Computed properties of ZrSbS2 (Pmm2)

ZrSbS2 was modelled from ZrWS2 (Pmm2; itself made from TaS by substitution) by replacing W by Sb.

Method
The geometry is from PBE (Quantum ESPRESSO, 50 Ry cutoff) under symmetry constraints.

Computing times, on virtual CPUs of a shared server
Method | k-points | One run
PBE (Quantum ESPRESSO) | 12×11×7 | 2.1 min on 4 CPUs
r2SCAN (GPAW) | 12×11×7 | not given
One run is the wall time to compute the 4-atom cell from scratch, at fixed geometry with those k-points, plus any analysis of its bands, orbitals and charges, which differs between methods.

The cell's proportions changed by 41% as it relaxed. A machine-learned potential finds that this structure, once disturbed, distorts and gains at least 137 meV per atom. The density of states is a broadened average over interpolated bands, and can be 20% or more from the value at the Fermi level itself. The formation energy's elemental references include the S8 molecule. The Fermi velocity is from interpolated bands, which at times puts it 10 to 20% too low.

Properties
Property | PBE
Formation energy (eV/atom) | −0.752
Volume per atom (Å³) | 22.60
Density of states at E_F (states/eV per atom) | 0.56
Mean Fermi velocity (10⁵ m/s) | 3.8

It has no band gap in PBE, and the states at the Fermi level are mainly Sb p and Zr d. The machine-learned potential MACE-MPA-0 has no result, as it relaxes the crystal to another structure.

Stability
At 0 K, local-orbital PBE in the program CP2K finds it unstable, with imaginary vibration at the zone centre (down to 57i cm⁻¹).

Structure
The crystal is orthorhombic, Pmm2 (No. 25), with a = 3.298 Å, b = 3.457 Å, c = 7.929 Å. Its sites are S 1d (1/2, 1/2, 0.961), 1c (1/2, 0, 0.586); Zr 1a (0, 0, 0.822); Sb 1b (0, 1/2, 0.298).